Crystal record: Pb2Bi2O5 (P21/c)

Pb2Bi2O5 was built from Ba2Bi2O5 (P21/c) by replacing Ba by Pb.

Method
The geometry is from PBE (VASP, 520 eV cutoff) under symmetry constraints. Single-point runs followed with the hybrid HSE06@PBE (GPAW). Values from the machine-learned potential MACE-MPA-0 follow a separate relaxation.

Computing times, on virtual CPUs of a shared server
Method | k-points | One run
PBE (VASP) | 3×3×4 | not given
SCAN (VASP) | 3×3×4 | not given
HSE06@PBE (GPAW) | 2×2×2 | 5.9 min on 6 CPUs
MACE-MPA-0 | n/a | under 1 s on 1 CPU
One run is the wall time to compute the 18-atom cell from scratch, at fixed geometry with those k-points, plus any analysis of its bands, orbitals and charges, which differs between methods.

A machine-learned potential finds that this structure, once disturbed, distorts and gains at least 16 meV per atom. Spin-orbit coupling is left out of the properties listed below, though the crystal holds Bi and Pb.

Properties
Property | Method and value
Band gap (eV) | PBE gives 2.24, HSE06@PBE gives 3.12
Formation energy (eV/atom) | PBE gives −1.094, MACE-MPA-0 gives −1.230
Volume per atom (Å³) | PBE gives 18.90, MACE-MPA-0 gives 20.15
Bulk modulus (GPa) | MACE-MPA-0 gives 23
Harmonic-mean hole mass (m_e) | PBE gives 1.19

In PBE the valence edge is mainly O p; the conduction edge is mainly O p and Bi p. Local-orbital PBEsol in the program SIESTA disagrees on the volume per atom, giving 17.36 Å³.

Stability
At 0 K, MACE-MPA-0 finds it unstable, with imaginary vibration at the zone centre (down to 83i cm⁻¹).

Structure
{"space_group": "P21/c (No. 14)", "abc_angstrom": [7.316, 7.458, 6.335], "angles": [90, 100.17, 90], "sites": [["O", "4e", 0.2137, 0.3126, 0.0698], ["O", "4e", 0.1552, 0.9308, 0.1835], ["O", "2b", 0.5, 0, 0], ["Pb", "4e", 0.1312, 0.5761, 0.2897], ["Bi", "4e", 0.3721, 0.1206, 0.2702]]}